Relaxed structures: Sc6Te3SeS2

The amount of Cl in Sc6Te3SeS2 was varied, by putting it in place of one S atom in cells of 36 and 24 atoms. In each cell the atoms and the lattice relaxed.

Sc6Te3SeS2 (C2/m), relaxed in HSE06:
{"group": "C2/m", "cell": {"a": 6.747, "b": 11.71, "c": 6.91, "beta": 108.99}, "sites": [["S", "4h", 0, 0.1675, 0.5], ["Sc", "4i", 0.2124, 0, 0.6984], ["Sc", "8j", 0.2443, 0.3235, 0.7033], ["Se", "2d", 0, 0.5, 0.5], ["Te", "2a", 0, 0, 0], ["Te", "4g", 0, 0.3388, 0]]}

Cl substituting for S in Sc6Te3SeS2 (C2/m), 16.7% Cl, relaxed in r2SCAN:
36
Lattice="-1.1499 -5.9087 -6.5522 -1.1499 5.9087 -6.5522 9.0851 0 -6.5354" pbc="T T T"
Sc 4.627 -0.084 -17.7
Sc 6.656 -0.1 -15.053
Te 7.905 -5.83 -13.148
Te 4.523 0.042 -13.093
Te 1.097 1.884 -13.132
Te 1.098 -1.976 -13.043
Sc 2.422 -3.736 -11.163
Sc 5.539 -2.008 -11.165
Sc -1.438 -1.903 -11.25
Sc -1.132 2.106 -11.162
Sc 5.688 2.142 -11.151
Sc 2.089 3.853 -11.171
Sc 2.391 -0.1 -11.133
S 6.802 -3.93 -9.819
S 3.446 -1.937 -9.81
Se -0.019 -0.032 -9.825
Se 6.819 0 -9.813
S 3.395 1.979 -9.816
S -0.019 3.872 -9.825
S 6.751 3.971 -9.824
Sc 4.509 -3.767 -8.483
Sc 8.108 -2.056 -8.463
Sc 4.42 -0.084 -8.486
Sc 1.094 2.106 -8.488
Sc 7.775 2.173 -8.471
Sc 4.658 3.901 -8.469
Sc 1.4 -1.903 -8.401
Te -1.136 -1.976 -6.608
Te 5.673 -1.932 -6.541
Te 2.291 0.079 -6.486
Te -1.135 1.884 -6.519
Te 5.673 1.924 -6.541
Sc 0.075 -0.264 -4.643
Se 4.528 0 -3.269
Cl 1.131 1.97 -3.273
Sc 2.187 -0.264 -1.903

Cl substituting for S in Sc6Te3SeS2 (C2/m), 16.7% Cl, relaxed in PBEsol:
36
Lattice="-1.1269 -5.8054 -6.4856 -1.1269 5.8054 -6.4856 8.9362 0 -6.4747" pbc="T T T"
Sc 4.555 -0.042 -17.508
Sc 6.565 -0.056 -14.913
Te 7.786 -5.747 -13.002
Te 4.455 0.027 -12.964
Te 1.086 1.847 -12.991
Te 1.085 -1.915 -12.932
Sc -1.342 -1.914 -11.103
Sc 2.103 3.781 -11.057
Sc 2.32 -3.708 -11.043
Sc 5.491 -1.992 -11.048
Sc 2.345 -0.056 -11.015
Sc -1.143 2.041 -11.041
Sc 5.567 2.067 -11.038
Cl -0.013 -3.855 -9.727
S 6.694 -3.859 -9.719
S 3.387 -1.914 -9.718
Se -0.013 -0.023 -9.727
Se 6.704 -0.002 -9.714
S 3.343 1.946 -9.724
S -0.013 3.811 -9.727
S 6.65 3.891 -9.724
Sc 4.47 -3.738 -8.404
Sc 7.933 -2.024 -8.386
Sc 1.316 -1.914 -8.351
Sc 4.355 -0.042 -8.42
Sc 1.117 2.041 -8.412
Sc 7.716 2.098 -8.399
Sc 4.546 3.813 -8.394
Te -1.111 -1.915 -6.521
Te 5.582 -1.885 -6.478
Te -1.113 1.847 -6.462
Te 5.582 1.883 -6.478
Te 2.25 0.058 -6.441
Sc 0.082 -0.175 -4.561
Se 4.46 -0.002 -3.243
Sc 2.146 -0.175 -1.921

Cl substituting for S in Sc6Te3SeS2 (C2/m), 16.7% Cl, relaxed in HSE06:
36
Lattice="-1.1494 -5.8848 -6.536 -1.1494 5.8848 -6.536 9.0472 0 -6.5133" pbc="T T T"
Sc 4.605 -0.11 -17.65
Sc 6.609 -0.129 -15.013
Te 7.863 -5.791 -13.111
Te 4.499 0.06 -13.057
Te 1.084 1.858 -13.101
Te 1.084 -1.97 -13.007
Sc -1.471 -1.898 -11.225
Sc 2.419 -3.695 -11.127
Sc 5.483 -1.99 -11.138
Sc 2.389 -0.129 -11.101
Sc -1.113 2.117 -11.133
Sc 5.679 2.161 -11.118
Sc 2.04 3.838 -11.146
Cl -0.025 -3.918 -9.8
S 6.771 -3.913 -9.79
S 3.431 -1.927 -9.783
Se -0.025 -0.041 -9.8
Se 6.793 0 -9.784
S 3.377 1.972 -9.787
S -0.025 3.853 -9.8
S 6.716 3.958 -9.795
Sc 4.468 -3.723 -8.46
Sc 4.393 -0.11 -8.464
Sc 1.064 2.117 -8.467
Sc 7.729 2.19 -8.45
Sc 8.107 -2.047 -8.432
Sc 1.422 -1.898 -8.376
Sc 4.664 3.895 -8.44
Sc 1.011 5.595 -8.435
Te -1.133 -1.97 -6.594
Te 5.648 -1.921 -6.521
Te 2.284 0.094 -6.467
Te -1.133 1.858 -6.5
Te 5.648 1.904 -6.521
Sc 0.089 -0.29 -4.629
Se 4.503 0 -3.258

Cl substituting for S in Sc6Te3SeS2 (C2/m), 25% Cl, relaxed in r2SCAN:
24
Lattice="-6.848 0 0.0003 -3.424 5.93 0.0001 -2.2858 0 -13.0501" pbc="T T T"
Sc -7.81 2.155 -11.194
Sc -4.818 4.024 -11.191
Sc -7.922 5.679 -11.17
Se -6.85 0.001 -9.787
Cl -3.426 1.974 -9.788
S -6.85 3.94 -9.787
Sc -5.891 2.155 -8.381
Sc -8.883 4.024 -8.384
Sc -5.778 5.679 -8.405
Te -4.548 0.07 -6.521
Te -8.062 1.915 -6.525
Te -4.515 3.946 -6.522
Sc -6.916 3.845 -4.586
Sc -6.726 0.011 -4.546
Sc -3.48 2.079 -4.516
S -5.707 1.994 -3.262
S -9.131 3.966 -3.262
Se -5.707 5.907 -3.262
Sc -4.688 0.011 -1.979
Sc -7.934 2.079 -2.008
Sc -4.499 3.845 -1.938
Te -6.867 0.07 -0.003
Te -3.353 1.915 0
Te -6.9 3.946 -0.003

Cl substituting for S in Sc6Te3SeS2 (C2/m), 25% Cl, relaxed in PBEsol:
24
Lattice="-6.7313 0 0.0006 -3.3656 5.8277 0.0003 -2.2462 0 -12.9382" pbc="T T T"
Sc -7.707 2.098 -11.086
Sc -4.704 3.937 -11.082
Sc -7.787 5.617 -11.052
Se -6.733 0 -9.703
Cl -3.367 1.944 -9.703
S -6.733 3.869 -9.703
Sc -5.679 5.617 -8.354
Sc -5.76 2.098 -8.321
Sc -8.762 3.937 -8.324
Te -4.47 0.065 -6.462
Te -7.922 1.872 -6.467
Te -4.441 3.892 -6.463
Sc -6.795 3.784 -4.556
Sc -6.617 0.01 -4.511
Sc -3.42 2.04 -4.487
S -5.61 1.96 -3.234
S -8.976 3.896 -3.234
Se -5.61 5.807 -3.234
Sc -4.603 0.01 -1.957
Sc -7.8 2.04 -1.981
Sc -4.425 3.784 -1.912
Te -6.75 0.065 -0.006
Te -3.298 1.872 -0.001
Te -6.779 3.892 -0.005

Cl substituting for S in Sc6Te3SeS2 (C2/m), 25% Cl, relaxed in HSE06:
24
Lattice="-6.8204 0 -0.0007 -3.4102 5.9043 -0.0003 -2.2783 0 -13.0064" pbc="T T T"
Sc -7.769 2.164 -11.16
Sc -4.822 4.005 -11.156
Sc -7.88 5.636 -11.13
Se -6.824 0 -9.755
Cl -3.414 1.965 -9.755
S -6.824 3.921 -9.755
Sc -5.879 2.164 -8.35
Sc -8.826 4.005 -8.355
Sc -5.768 5.636 -8.38
Te -4.529 0.08 -6.502
Te -8.04 1.895 -6.504
Te -4.489 3.932 -6.502
Sc -6.895 3.819 -4.563
Sc -6.687 0.014 -4.518
Sc -3.475 2.079 -4.487
S -5.685 1.989 -3.252
S -9.095 3.949 -3.252
Se -5.685 5.879 -3.252
Sc -4.682 0.014 -1.987
Sc -7.895 2.079 -2.017
Sc -4.475 3.819 -1.942
Te -6.84 0.08 -0.002
Te -3.33 1.895 0
Te -6.881 3.932 -0.002
